Relaxed structures: CaCuGa2Si

In CaCuGa2Si, every Cu atom was replaced by Zn, Pd or Ag. Each began in the structure of CaCuGa2Si, and the atoms and the lattice relaxed within its symmetry.

CaCuGa2Si (Imm2), relaxed in PBEsol (doubtful: two programs disagree under PBEsol):
{"group": "Imm2", "cell": {"a": 4.009, "b": 4.108, "c": 10.511}, "sites": [["Ca", "2a", 0, 0, 0.0001], ["Cu", "2b", 0, 0.5, 0.7371], ["Ga", "2a", 0, 0, 0.3829], ["Ga", "2b", 0, 0.5, 0.249], ["Si", "2a", 0, 0, 0.6122]]}

CaZnGa2Si (Imm2), relaxed in PBEsol:
{"group": "Imm2", "cell": {"a": 4.146, "b": 4.355, "c": 10.288}, "sites": [["Ca", "2a", 0, 0, 0.0017], ["Ga", "2a", 0, 0, 0.6193], ["Ga", "2b", 0, 0.5, 0.2593], ["Si", "2a", 0, 0, 0.3874], ["Zn", "2b", 0, 0.5, 0.7509]]}

CaPdGa2Si (Imm2), relaxed in PBEsol (doubtful: two programs disagree under PBEsol):
{"group": "Imm2", "cell": {"a": 4.051, "b": 4.141, "c": 10.647}, "sites": [["Ca", "2a", 0, 0, 0.9988], ["Ga", "2a", 0, 0, 0.3856], ["Ga", "2b", 0, 0.5, 0.248], ["Pd", "2b", 0, 0.5, 0.7364], ["Si", "2a", 0, 0, 0.6126]]}

CaAgGa2Si (Imm2), relaxed in PBEsol:
{"group": "Imm2", "cell": {"a": 4.124, "b": 4.268, "c": 10.732}, "sites": [["Ag", "2b", 0, 0.5, 0.7386], ["Ca", "2a", 0, 0, 0.9981], ["Ga", "2a", 0, 0, 0.3864], ["Ga", "2b", 0, 0.5, 0.2494], ["Si", "2a", 0, 0, 0.6089]]}

CaAgGa2Si (Imm2), held on the lattice of CaCuGa2Si, relaxed in r2SCAN (doubtful: two programs disagree under PBEsol):
{"group": "Imm2", "cell": {"a": 4.042, "b": 4.142, "c": 10.54}, "sites": [["Ag", "2b", 0, 0.5, 0.7401], ["Ca", "2a", 0, 0, 0.9976], ["Ga", "2a", 0, 0, 0.3874], ["Ga", "2b", 0, 0.5, 0.2487], ["Si", "2a", 0, 0, 0.6076]]}

CaAgGa2Si (Imm2), held on the lattice of CaCuGa2Si, relaxed in PBEsol (doubtful: two programs disagree under PBEsol):
{"group": "Imm2", "cell": {"a": 4.009, "b": 4.108, "c": 10.511}, "sites": [["Ag", "2b", 0, 0.5, 0.7398], ["Ca", "2a", 0, 0, 0.998], ["Ga", "2a", 0, 0, 0.3875], ["Ga", "2b", 0, 0.5, 0.2487], ["Si", "2a", 0, 0, 0.6074]]}
